Relaxed structures from a DFT study of H on As's site in GaAs (F-43m); neutral, H relaxed off the site, like an interstitial beside a vacancy

They can include metastable forms, forms that only their symmetry keeps from distorting, and reference structures, such as a clean host or a free molecule. Many lattices were held, and may come from another functional.

A supercell with the defect (31 As, 32 Ga and 1 H atoms), relaxed in r2SCAN:
64
Lattice="0 11.3437 0 -11.3437 0 0 0 0 11.3437" pbc="T T T"
Ga -5.694 0.002 0.003
Ga -5.755 5.592 0.022
Ga -8.501 8.539 0.003
Ga -2.748 8.599 0.021
As -7.287 4.048 1.315
As -1.204 10.131 1.314
As -4.263 1.42 1.411
As -1.427 4.272 1.376
As -9.919 7.108 1.412
As -4.262 7.106 1.38
As -7.128 9.973 1.452
H -9.533 1.032 2.282
Ga -5.737 2.834 2.793
Ga -8.482 5.633 2.754
Ga -2.863 5.708 2.832
Ga -5.676 8.52 2.821
Ga -11.334 8.581 2.792
Ga -2.789 11.327 2.753
Ga -8.522 0.022 2.961
Ga -0.223 3.068 3.084
As -4.283 4.248 4.206
As -7.083 7.053 4.212
As -1.403 7.127 4.206
As -4.208 9.927 4.212
As -7.032 1.403 4.308
As -1.431 1.372 4.279
As -9.871 4.275 4.279
As -9.902 9.876 4.308
Ga -8.479 2.799 5.702
Ga -2.881 2.851 5.662
Ga -5.665 5.667 5.657
Ga -0.006 5.725 5.663
Ga -8.48 8.449 5.675
Ga -2.822 8.511 5.657
Ga -11.298 11.324 5.701
Ga -5.604 11.324 5.675
As -1.454 4.299 7.033
As -9.919 1.42 7.113
As -4.243 1.417 7.119
As -7.083 4.263 7.094
As -9.916 7.087 7.119
As -4.249 7.094 7.075
As -7.035 9.88 7.051
As -1.418 9.929 7.094
Ga -0.05 2.894 8.448
Ga -2.816 -0.001 8.53
Ga -5.692 2.838 8.528
Ga -8.499 5.66 8.53
Ga -2.848 5.692 8.512
Ga -11.337 8.536 8.527
Ga -5.648 8.492 8.527
Ga -8.447 11.291 8.456
As -7.123 1.392 9.917
As -1.396 1.456 9.897
As -9.956 4.24 9.897
As -4.266 4.261 9.931
As -7.091 7.089 9.946
As -1.416 7.11 9.931
As -4.245 9.935 9.946
As -9.892 9.967 9.917
Ga -10.928 0.453 11.269
Ga -8.952 2.428 11.27
Ga -2.852 2.813 11.318
Ga -11.312 5.696 11.318

A supercell with the defect (107 As, 108 Ga and 1 H atoms), relaxed in r2SCAN:
216
Lattice="0 17.0155 0 -17.0155 0 0 0 0 17.0155" pbc="T T T"
Ga -11.383 0.002 0.007
Ga -5.67 0.006 0
Ga -8.527 2.827 0.007
Ga -11.468 5.547 0.023
Ga -5.684 5.672 0.001
Ga -8.541 8.486 0.01
Ga -2.835 8.52 0
Ga -17.004 11.363 0.007
Ga -11.35 11.354 0.006
Ga -5.648 11.379 0.01
Ga -14.179 14.216 0.008
Ga -8.518 14.188 0.006
Ga -2.708 14.306 0.023
As -12.986 4.026 1.337
As -1.183 15.825 1.33
As -9.952 1.414 1.422
As -4.248 1.422 1.417
As -7.101 4.252 1.416
As -1.418 4.258 1.379
As -9.991 7.028 1.399
As -15.602 7.087 1.414
As -4.258 7.094 1.412
As -12.766 9.927 1.418
As -7.095 9.932 1.409
As -1.417 9.938 1.415
As -15.594 12.787 1.423
As -9.943 12.779 1.429
As -4.191 12.829 1.398
As -7.09 15.603 1.418
As -12.816 15.65 1.462
H -15.258 0.995 2.293
Ga -8.519 0.002 2.83
Ga -11.417 2.824 2.81
Ga -5.677 2.835 2.828
Ga -14.166 5.625 2.769
Ga -8.534 5.665 2.828
Ga -2.846 5.683 2.844
Ga -11.351 8.491 2.825
Ga -5.68 8.516 2.835
Ga 0.001 8.515 2.826
Ga -8.512 11.35 2.834
Ga -14.181 11.355 2.83
Ga -2.831 11.369 2.828
Ga -11.371 14.207 2.843
Ga -5.653 14.188 2.825
Ga -17.008 14.252 2.811
Ga -2.783 16.999 2.77
Ga -14.219 0.014 2.974
Ga -0.211 3.045 3.083
As -7.094 1.418 4.245
As -9.963 4.238 4.224
As -12.776 7.058 4.224
As -7.102 7.086 4.24
As -15.598 9.93 4.245
As -9.926 9.912 4.242
As -4.251 9.937 4.241
As -7.077 12.764 4.242
As -1.404 12.795 4.225
As -4.221 15.613 4.225
As -12.724 1.394 4.318
As -1.428 1.372 4.296
As -15.551 4.264 4.292
As -4.257 4.251 4.252
As -1.415 7.095 4.251
As -12.757 12.755 4.262
As -15.578 15.539 4.334
As -9.921 15.594 4.262
Ga -5.659 0.001 5.647
Ga -14.181 8.495 5.645
Ga -14.15 2.8 5.714
Ga -8.529 2.833 5.651
Ga -2.854 2.848 5.699
Ga -11.348 5.666 5.658
Ga -5.683 5.676 5.666
Ga -0.014 5.689 5.696
Ga -8.509 8.505 5.668
Ga -2.842 8.519 5.666
Ga -11.336 11.332 5.666
Ga -5.669 11.346 5.668
Ga -17.014 11.363 5.652
Ga -14.16 14.138 5.724
Ga -8.497 14.174 5.666
Ga -2.83 14.183 5.658
Ga -16.979 16.983 5.716
Ga -11.312 16.998 5.714
As -15.594 1.414 7.123
As -9.907 1.418 7.111
As -4.264 1.412 7.096
As -12.756 4.262 7.102
As -7.109 4.254 7.071
As -1.424 4.26 7.104
As -15.592 7.099 7.095
As -9.932 7.085 7.082
As -4.263 7.098 7.08
As -12.762 9.907 7.076
As -7.091 9.926 7.085
As -1.419 9.943 7.073
As -15.599 12.736 7.117
As -9.917 12.753 7.086
As -4.25 12.768 7.083
As -12.746 15.581 7.117
As -7.073 15.598 7.076
As -1.428 15.591 7.104
Ga -11.338 2.837 8.516
Ga -5.694 2.842 8.499
Ga -0.004 2.841 8.523
Ga -14.177 5.676 8.516
Ga -8.514 5.671 8.504
Ga -2.852 5.688 8.51
Ga -11.345 8.502 8.505
Ga -5.677 8.513 8.508
Ga -0.007 8.529 8.501
Ga -14.176 11.316 8.512
Ga -8.505 11.341 8.511
Ga -2.836 11.351 8.504
Ga -11.326 14.164 8.522
Ga -5.667 14.182 8.506
Ga 0 14.174 8.517
Ga -14.166 17.003 8.526
Ga -8.481 17.012 8.511
Ga -2.84 17.013 8.517
As -12.755 1.419 9.932
As -7.087 1.422 9.941
As -1.426 1.42 9.929
As -15.6 4.262 9.929
As -9.925 4.257 9.933
As -4.28 4.264 9.912
As -12.763 7.095 9.935
As -7.099 7.093 9.923
As -1.429 7.114 9.914
As -15.6 9.923 9.941
As -9.928 9.921 9.926
As -4.257 9.934 9.924
As -12.754 12.737 9.923
As -7.085 12.763 9.927
As -1.421 12.762 9.935
As -15.599 15.592 9.931
As -9.901 15.591 9.924
As -4.259 15.6 9.936
Ga -17.009 0.01 11.346
Ga -14.187 2.831 11.345
Ga -2.862 2.844 11.322
Ga -5.688 5.678 11.349
Ga -0.007 5.698 11.323
Ga -8.514 8.507 11.349
Ga -2.842 8.524 11.349
Ga -5.671 11.35 11.349
Ga -14.174 14.162 11.329
Ga -11.323 17.012 11.331
Ga -5.67 0.004 11.36
Ga -8.517 2.835 11.358
Ga -11.347 5.671 11.35
Ga -14.182 8.508 11.358
Ga -11.34 11.333 11.356
Ga 0.001 11.356 11.36
Ga -8.495 14.178 11.357
Ga -2.835 14.185 11.352
As -1.455 4.291 12.704
As -12.736 15.573 12.718
As -15.602 1.423 12.766
As -9.939 1.417 12.775
As -4.252 1.43 12.769
As -12.77 4.251 12.76
As -7.103 4.259 12.774
As -15.607 7.092 12.765
As -9.933 7.09 12.771
As -4.268 7.104 12.761
As -12.764 9.923 12.781
As -7.094 9.93 12.764
As -1.423 9.94 12.774
As -15.594 12.779 12.778
As -9.919 12.756 12.769
As -4.254 12.77 12.772
As -7.086 15.602 12.782
As -1.413 15.608 12.761
Ga -0.051 2.892 14.115
Ga -14.138 16.98 14.13
Ga -8.519 0.001 14.193
Ga -2.82 0.011 14.183
Ga -11.377 2.827 14.196
Ga -5.68 2.84 14.184
Ga -14.188 5.664 14.176
Ga -8.53 5.669 14.197
Ga -2.847 5.684 14.168
Ga -11.351 8.497 14.2
Ga -5.682 8.518 14.188
Ga -0.002 8.517 14.183
Ga -8.505 11.342 14.192
Ga -14.178 11.355 14.192
Ga -2.833 11.367 14.198
Ga -17.006 14.219 14.2
Ga -11.341 14.178 14.179
Ga -5.658 14.189 14.202
As -12.81 1.397 15.595
As -7.096 1.421 15.604
As -1.399 1.458 15.567
As -15.631 4.244 15.557
As -9.955 4.238 15.609
As -4.26 4.267 15.595
As -12.778 7.066 15.609
As -7.103 7.092 15.604
As -1.43 7.097 15.594
As -15.6 9.933 15.603
As -9.934 9.927 15.608
As -4.256 9.939 15.604
As -12.766 12.78 15.61
As -7.091 12.772 15.608
As -1.4 12.792 15.61
As -9.945 15.603 15.61
As -4.228 15.617 15.612
As -15.57 15.651 15.6
Ga -16.593 0.474 16.947
Ga -14.639 2.435 16.944
Ga -2.849 2.818 16.983
Ga -16.994 5.686 16.979
Ga -14.183 8.508 17.014

A supercell with the defect (31 As, 32 Ga and 1 H atoms), relaxed in HSE06 with r2SCAN's correction to the forces for the k-mesh:
64
Lattice="0 11.3332 0 -11.3332 0 0 0 0 11.3332" pbc="T T T"
Ga -5.7 0.003 0.016
Ga -5.763 5.59 0.034
Ga -8.504 8.533 0.016
Ga -2.757 8.595 0.034
As -7.294 4.048 1.322
As -1.214 10.128 1.322
As -4.273 1.423 1.422
As -1.443 4.277 1.386
As -9.922 7.107 1.422
As -4.27 7.104 1.389
As -7.128 9.962 1.463
H -9.526 1.026 2.268
Ga -5.746 2.837 2.802
Ga -8.487 5.632 2.762
Ga -2.876 5.709 2.841
Ga -5.68 8.513 2.831
Ga -0.004 8.579 2.802
Ga -2.799 11.32 2.762
Ga -8.521 0.021 2.965
Ga -0.253 3.086 3.109
As -4.292 4.248 4.214
As -7.089 7.05 4.22
As -1.414 7.126 4.214
As -4.216 9.922 4.22
As -7.039 1.406 4.314
As -1.446 1.374 4.291
As -9.873 4.28 4.291
As -9.905 9.873 4.314
Ga -8.485 2.799 5.709
Ga -2.893 2.851 5.671
Ga -5.674 5.665 5.664
Ga -0.019 5.726 5.671
Ga -8.486 8.446 5.68
Ga -2.832 8.507 5.664
Ga -11.3 11.317 5.709
Ga -5.613 11.318 5.68
As -1.466 4.299 7.037
As -9.922 1.423 7.119
As -4.253 1.42 7.124
As -7.09 4.262 7.099
As -9.919 7.087 7.124
As -4.258 7.092 7.079
As -7.041 9.875 7.055
As -1.428 9.924 7.099
Ga -2.827 0.003 8.533
Ga -5.699 2.838 8.532
Ga -0.063 2.896 8.451
Ga -8.504 5.66 8.533
Ga -2.857 5.69 8.516
Ga -5.656 8.489 8.531
Ga -0.006 8.532 8.532
Ga -8.452 11.284 8.459
As -7.127 1.393 9.919
As -1.409 1.461 9.898
As -9.96 4.242 9.898
As -4.274 4.261 9.934
As -7.096 7.086 9.947
As -1.427 7.108 9.934
As -4.252 9.93 9.947
As -9.892 9.961 9.919
Ga -10.929 0.457 11.258
Ga -8.958 2.428 11.258
Ga -2.863 2.814 11.321
Ga -11.314 5.696 11.321

A supercell with the defect (31 As, 32 Ga and 1 H atoms), relaxed in PBEsol with r2SCAN's correction to the forces for the k-mesh:
64
Lattice="0 11.3667 0 -11.3667 0 0 0 0 11.3667" pbc="T T T"
Ga -5.718 0.008 0.013
Ga -5.775 5.602 0.035
Ga -8.528 8.56 0.011
Ga -2.759 8.617 0.032
As -7.314 4.05 1.316
As -1.2 10.163 1.301
As -4.277 1.424 1.423
As -1.427 4.274 1.385
As -9.946 7.125 1.423
As -4.279 7.124 1.387
As -7.167 10.012 1.466
H -9.668 1.06 2.326
Ga -5.758 2.841 2.802
Ga -8.504 5.643 2.763
Ga -2.87 5.713 2.844
Ga -5.701 8.545 2.835
Ga -0.005 8.603 2.798
Ga -2.794 11.343 2.758
Ga -8.587 0.036 2.973
Ga -0.187 3.025 3.068
As -4.297 4.254 4.217
As -7.102 7.066 4.225
As -1.411 7.143 4.217
As -4.221 9.949 4.222
As -7.063 1.407 4.315
As -1.439 1.365 4.293
As -9.891 4.285 4.293
As -9.936 9.887 4.33
Ga -8.503 2.809 5.724
Ga -2.887 2.852 5.673
Ga -5.681 5.677 5.675
Ga -0.015 5.733 5.677
Ga -8.502 8.458 5.698
Ga -2.836 8.525 5.675
Ga -11.33 11.346 5.726
Ga -5.624 11.344 5.69
As -9.945 1.424 7.139
As -4.256 1.422 7.139
As -7.102 4.275 7.117
As -1.463 4.305 7.052
As -9.945 7.101 7.145
As -4.264 7.11 7.097
As -7.056 9.901 7.073
As -1.431 9.948 7.118
Ga -0.053 2.902 8.479
Ga -2.859 5.701 8.537
Ga -8.47 11.32 8.487
Ga -5.709 2.843 8.553
Ga -8.523 5.671 8.56
Ga -5.666 8.509 8.556
Ga -0.005 8.556 8.558
Ga -2.828 11.364 8.562
As -1.395 1.456 9.937
As -9.971 4.243 9.934
As -7.147 1.408 9.951
As -4.281 4.272 9.959
As -7.111 7.106 9.976
As -1.426 7.123 9.961
As -9.923 9.998 9.953
As -4.263 9.958 9.979
Ga -10.938 0.47 11.331
Ga -8.973 2.435 11.335
Ga -2.862 2.821 11.349
Ga -11.338 5.704 11.349
